Relaxed structures: ScCuO2

In ScCuO2, one Cu atom in 7 was replaced by Zn, Ag or Cd. All runs used one cell of 28 atoms, in which the atoms and the lattice relaxed.

ScCuO2 (R-3m), relaxed in r2SCAN (our DFT code):
{"group": "R-3m", "cell": {"a": 3.216, "c": 17.031}, "sites": [["Cu", "3a", 0, 0, 0], ["O", "6c", 0, 0, 0.107], ["Sc", "3b", 0, 0, 0.5]]}

ScCuO2 (R-3m), relaxed in r2SCAN+rVV10 (our DFT code):
{"group": "R-3m", "cell": {"a": 3.204, "c": 17.013}, "sites": [["Cu", "3a", 0, 0, 0], ["O", "6c", 0, 0, 0.1069], ["Sc", "3b", 0, 0, 0.5]]}

Zn substituting for Cu in ScCuO2 (R-3m), 1 in 7, relaxed in r2SCAN (our DFT code):
{"group": "R-3", "cell": {"a": 8.481, "c": 17.216}, "sites": [["Cu", "18f", 0.0636, 0.8022, 0.6657], ["O", "6c", 0, 0, 0.1141], ["O", "18f", 0.0501, 0.8046, 0.7717], ["O", "18f", 0.053, 0.8125, 0.5597], ["Sc", "3b", 0, 0, 0.5], ["Sc", "18f", 0.0479, 0.8098, 0.1716], ["Zn", "3a", 0, 0, 0]]}

Zn substituting for Cu in ScCuO2 (R-3m), 1 in 7, relaxed in PBEsol (our DFT code):
{"group": "R-3", "cell": {"a": 8.443, "c": 17.12}, "sites": [["Cu", "18f", 0.065, 0.2639, 0.6657], ["O", "6c", 0, 0, 0.1147], ["O", "18f", 0.0503, 0.2466, 0.7716], ["O", "18f", 0.0539, 0.2407, 0.5597], ["Sc", "3b", 0, 0, 0.5], ["Sc", "18f", 0.048, 0.2381, 0.1724], ["Zn", "3a", 0, 0, 0]]}

Zn substituting for Cu in ScCuO2 (R-3m), 1 in 7, relaxed in optPBE-vdW (VASP):
{"group": "R-3", "cell": {"a": 8.561, "c": 17.502}, "sites": [["Cu", "18f", 0.0611, 0.8033, 0.6658], ["O", "6c", 0, 0, 0.1146], ["O", "18f", 0.0499, 0.8047, 0.772], ["O", "18f", 0.0526, 0.8124, 0.5595], ["Sc", "3b", 0, 0, 0.5], ["Sc", "18f", 0.0479, 0.8097, 0.1715], ["Zn", "3a", 0, 0, 0]]}

Zn substituting for Cu in ScCuO2 (R-3m), 1 in 7, relaxed in r2SCAN+rVV10 (our DFT code):
{"group": "R-3", "cell": {"a": 8.449, "c": 17.195}, "sites": [["Cu", "18f", 0.0636, 0.8023, 0.6657], ["O", "6c", 0, 0, 0.1141], ["O", "18f", 0.0501, 0.8043, 0.7716], ["O", "18f", 0.0533, 0.8128, 0.5599], ["Sc", "3b", 0, 0, 0.5], ["Sc", "18f", 0.0479, 0.8098, 0.1718], ["Zn", "3a", 0, 0, 0]]}

Zn substituting for Cu in ScCuO2 (R-3m), 1 in 7, relaxed in HSE06 (our DFT code):
{"group": "R-3", "cell": {"a": 8.507, "c": 17.238}, "sites": [["Cu", "18f", 0.0574, 0.252, 0.6659], ["O", "6c", 0, 0, 0.1137], ["O", "18f", 0.0495, 0.2436, 0.7725], ["O", "18f", 0.0515, 0.2398, 0.5593], ["Sc", "3b", 0, 0, 0.5], ["Sc", "18f", 0.0478, 0.2384, 0.1706], ["Zn", "3a", 0, 0, 0]]}

Ag substituting for Cu in ScCuO2 (R-3m), 1 in 7, relaxed in r2SCAN (our DFT code):
{"group": "R-3", "cell": {"a": 8.501, "c": 17.243}, "sites": [["Ag", "3a", 0, 0, 0], ["Cu", "18f", 0.0532, 0.8071, 0.6657], ["O", "6c", 0, 0, 0.1184], ["O", "18f", 0.0501, 0.8034, 0.7715], ["O", "18f", 0.0529, 0.813, 0.5597], ["Sc", "3b", 0, 0, 0.5], ["Sc", "18f", 0.0479, 0.8094, 0.172]]}

Ag substituting for Cu in ScCuO2 (R-3m), 1 in 7, relaxed in PBEsol (our DFT code):
{"group": "R-3", "cell": {"a": 8.464, "c": 17.131}, "sites": [["Ag", "3a", 0, 0, 0], ["Cu", "18f", 0.0538, 0.2471, 0.6657], ["O", "6c", 0, 0, 0.118], ["O", "18f", 0.05, 0.2467, 0.7716], ["O", "18f", 0.0533, 0.2399, 0.5597], ["Sc", "3b", 0, 0, 0.5], ["Sc", "18f", 0.0479, 0.2385, 0.1723]]}

Ag substituting for Cu in ScCuO2 (R-3m), 1 in 7, relaxed in optPBE-vdW (VASP):
{"group": "R-3", "cell": {"a": 8.582, "c": 17.501}, "sites": [["Ag", "3a", 0, 0, 0], ["Cu", "18f", 0.052, 0.244, 0.6658], ["O", "6c", 0, 0, 0.1178], ["O", "18f", 0.0498, 0.2457, 0.772], ["O", "18f", 0.0522, 0.2395, 0.5595], ["Sc", "3b", 0, 0, 0.5], ["Sc", "18f", 0.0478, 0.2385, 0.1715]]}

Ag substituting for Cu in ScCuO2 (R-3m), 1 in 7, relaxed in r2SCAN+rVV10 (our DFT code):
{"group": "R-3", "cell": {"a": 8.468, "c": 17.221}, "sites": [["Ag", "3a", 0, 0, 0], ["Cu", "18f", 0.0535, 0.2464, 0.6657], ["O", "6c", 0, 0, 0.1183], ["O", "18f", 0.0501, 0.247, 0.7714], ["O", "18f", 0.0533, 0.2399, 0.5598], ["Sc", "3b", 0, 0, 0.5], ["Sc", "18f", 0.0479, 0.2385, 0.1723]]}

Ag substituting for Cu in ScCuO2 (R-3m), 1 in 7, relaxed in HSE06 (our DFT code):
{"group": "R-3", "cell": {"a": 8.523, "c": 17.258}, "sites": [["Ag", "3a", 0, 0, 0], ["Cu", "18f", 0.0513, 0.2431, 0.6658], ["O", "6c", 0, 0, 0.1179], ["O", "18f", 0.0496, 0.245, 0.7722], ["O", "18f", 0.0514, 0.2393, 0.5592], ["Sc", "3b", 0, 0, 0.5], ["Sc", "18f", 0.0478, 0.2385, 0.1709]]}

Cd substituting for Cu in ScCuO2 (R-3m), 1 in 7, spin-polarized, relaxed in r2SCAN (our DFT code):
{"group": "R-3", "cell": {"a": 8.481, "c": 17.413}, "sites": [["Cd", "3a", 0, 0, 0], ["Cu", "18f", 0.0644, 0.8022, 0.665], ["O", "6c", 0, 0, 0.1251], ["O", "18f", 0.0522, 0.7994, 0.7701], ["O", "18f", 0.0568, 0.8154, 0.5598], ["Sc", "3b", 0, 0, 0.5], ["Sc", "18f", 0.0481, 0.8096, 0.1758]]}

Cd substituting for Cu in ScCuO2 (R-3m), 1 in 7, spin-polarized, relaxed in PBEsol (our DFT code):
{"group": "R-3", "cell": {"a": 8.44, "c": 17.306}, "sites": [["Cd", "3a", 0, 0, 0], ["Cu", "18f", 0.0657, 0.8014, 0.6649], ["O", "6c", 0, 0, 0.1254], ["O", "18f", 0.0523, 0.7985, 0.7701], ["O", "18f", 0.058, 0.8162, 0.5598], ["Sc", "3b", 0, 0, 0.5], ["Sc", "18f", 0.0482, 0.8097, 0.1766]]}

Cd substituting for Cu in ScCuO2 (R-3m), 1 in 7, spin-polarized, relaxed in optPBE-vdW (VASP):
{"group": "R-3", "cell": {"a": 8.562, "c": 17.691}, "sites": [["Cd", "3a", 0, 0, 0], ["Cu", "18f", 0.0619, 0.8035, 0.6651], ["O", "6c", 0, 0, 0.125], ["O", "18f", 0.0519, 0.7999, 0.7705], ["O", "18f", 0.0561, 0.8151, 0.5595], ["Sc", "3b", 0, 0, 0.5], ["Sc", "18f", 0.0481, 0.8095, 0.1753]]}

Cd substituting for Cu in ScCuO2 (R-3m), 1 in 7, spin-polarized, relaxed in r2SCAN+rVV10 (our DFT code):
{"group": "R-3", "cell": {"a": 8.447, "c": 17.387}, "sites": [["Cd", "3a", 0, 0, 0], ["Cu", "18f", 0.0645, 0.2621, 0.665], ["O", "6c", 0, 0, 0.1249], ["O", "18f", 0.0522, 0.2531, 0.77], ["O", "18f", 0.0574, 0.2416, 0.5599], ["Sc", "3b", 0, 0, 0.5], ["Sc", "18f", 0.0481, 0.2386, 0.1761]]}
